Relaxed structures: Ti3MoIr2

In Ti3MoIr2, every Ti atom was replaced by Zr or Hf. Each began in the structure of Ti3MoIr2, and the atoms and the lattice relaxed within its symmetry.

Ti3MoIr2 (Cmmm), relaxed in mBEEF (VASP):
{"group": "Cmmm", "cell": {"a": 4.353, "b": 13.027, "c": 3.112}, "sites": [["Ir", "4j", 0, 0.1688, 0.5], ["Mo", "2c", 0, 0.5, 0.5], ["Ti", "2a", 0, 0, 0], ["Ti", "4i", 0, 0.3357, 0]]}

Zr3MoIr2 (Cmmm), relaxed in PBEsol (our DFT code):
{"group": "Cmmm", "cell": {"a": 4.575, "b": 13.712, "c": 3.34}, "sites": [["Ir", "4j", 0, 0.168, 0.5], ["Mo", "2c", 0, 0.5, 0.5], ["Zr", "2a", 0, 0, 0], ["Zr", "4i", 0, 0.3344, 0]]}

Zr3MoIr2 (Cmmm), relaxed in mBEEF (VASP):
{"group": "Cmmm", "cell": {"a": 4.58, "b": 13.73, "c": 3.349}, "sites": [["Ir", "4j", 0, 0.1682, 0.5], ["Mo", "2c", 0, 0.5, 0.5], ["Zr", "2a", 0, 0, 0], ["Zr", "4i", 0, 0.3341, 0]]}

Zr3MoIr2 (Cmmm), relaxed in HSE06 (our DFT code):
{"group": "Cmmm", "cell": {"a": 4.602, "b": 13.773, "c": 3.357}, "sites": [["Ir", "4j", 0, 0.1685, 0.5], ["Mo", "2c", 0, 0.5, 0.5], ["Zr", "2a", 0, 0, 0], ["Zr", "4i", 0, 0.3351, 0]]}

Hf3MoIr2 (Cmmm), relaxed in PBEsol (our DFT code):
{"group": "Cmmm", "cell": {"a": 4.54, "b": 13.644, "c": 3.315}, "sites": [["Hf", "2a", 0, 0, 0], ["Hf", "4i", 0, 0.3345, 0], ["Ir", "4j", 0, 0.1685, 0.5], ["Mo", "2c", 0, 0.5, 0.5]]}

Hf3MoIr2 (Cmmm), relaxed in mBEEF (VASP):
{"group": "Cmmm", "cell": {"a": 4.519, "b": 13.572, "c": 3.302}, "sites": [["Hf", "2a", 0, 0, 0], ["Hf", "4i", 0, 0.3344, 0], ["Ir", "4j", 0, 0.1687, 0.5], ["Mo", "2c", 0, 0.5, 0.5]]}

Hf3MoIr2 (Cmmm), relaxed in HSE06 (our DFT code):
{"group": "Cmmm", "cell": {"a": 4.575, "b": 13.716, "c": 3.336}, "sites": [["Hf", "2a", 0, 0, 0], ["Hf", "4i", 0, 0.3354, 0], ["Ir", "4j", 0, 0.169, 0.5], ["Mo", "2c", 0, 0.5, 0.5]]}

Zr3MoIr2 (Cmmm), held on the lattice of Ti3MoIr2, relaxed in r2SCAN (our DFT code):
{"group": "Cmmm", "cell": {"a": 4.399, "b": 13.152, "c": 3.104}, "sites": [["Ir", "4j", 0, 0.168, 0.5], ["Mo", "2c", 0, 0.5, 0.5], ["Zr", "2a", 0, 0, 0], ["Zr", "4i", 0, 0.3356, 0]]}

Zr3MoIr2 (Cmmm), held on the lattice of Ti3MoIr2, relaxed in PBEsol (our DFT code):
{"group": "Cmmm", "cell": {"a": 4.363, "b": 13.056, "c": 3.09}, "sites": [["Ir", "4j", 0, 0.168, 0.5], ["Mo", "2c", 0, 0.5, 0.5], ["Zr", "2a", 0, 0, 0], ["Zr", "4i", 0, 0.3356, 0]]}

Zr3MoIr2 (Cmmm), held on the lattice of Ti3MoIr2, relaxed in mBEEF (VASP):
{"group": "Cmmm", "cell": {"a": 4.353, "b": 13.026, "c": 3.113}, "sites": [["Ir", "4j", 0, 0.168, 0.5], ["Mo", "2c", 0, 0.5, 0.5], ["Zr", "2a", 0, 0, 0], ["Zr", "4i", 0, 0.3351, 0]]}

Zr3MoIr2 (Cmmm), held on the lattice of Ti3MoIr2, relaxed in HSE06 (our DFT code):
{"group": "Cmmm", "cell": {"a": 4.392, "b": 13.131, "c": 3.083}, "sites": [["Ir", "4j", 0, 0.1682, 0.5], ["Mo", "2c", 0, 0.5, 0.5], ["Zr", "2a", 0, 0, 0], ["Zr", "4i", 0, 0.336, 0]]}
